Relaxed structures: MnSnO3

In MnSnO3, a fraction x of the Mn atoms was replaced by Co. Every composition used one cell of 10 atoms with 2 of these sites, and the atoms and the lattice relaxed.

MnSnO3 (R3c), spin-polarized, not the ground state, relaxed in PBE (VASP):
{"group": "R3c", "cell": {"a": 5.44, "c": 14.31}, "sites": [["Mn", "6a", 0, 0, 0.3648], ["O", "18b", 0.0183, 0.309, 0.2459], ["Sn", "6a", 0, 0, 0.1474]]}

MnCoSn2O6 (R3), spin-polarized, not the ground state, relaxed in PBE (VASP):
{"group": "R3", "cell": {"a": 5.389, "c": 14.24}, "sites": [["Co", "3a", 0, 0, 0.8585], ["Mn", "3a", 0, 0, 0.3662], ["O", "9b", 0.0069, 0.3084, 0.246], ["O", "9b", 0.0154, 0.7106, 0.7477], ["Sn", "3a", 0, 0, 0.1488], ["Sn", "3a", 0, 0, 0.6455]]}
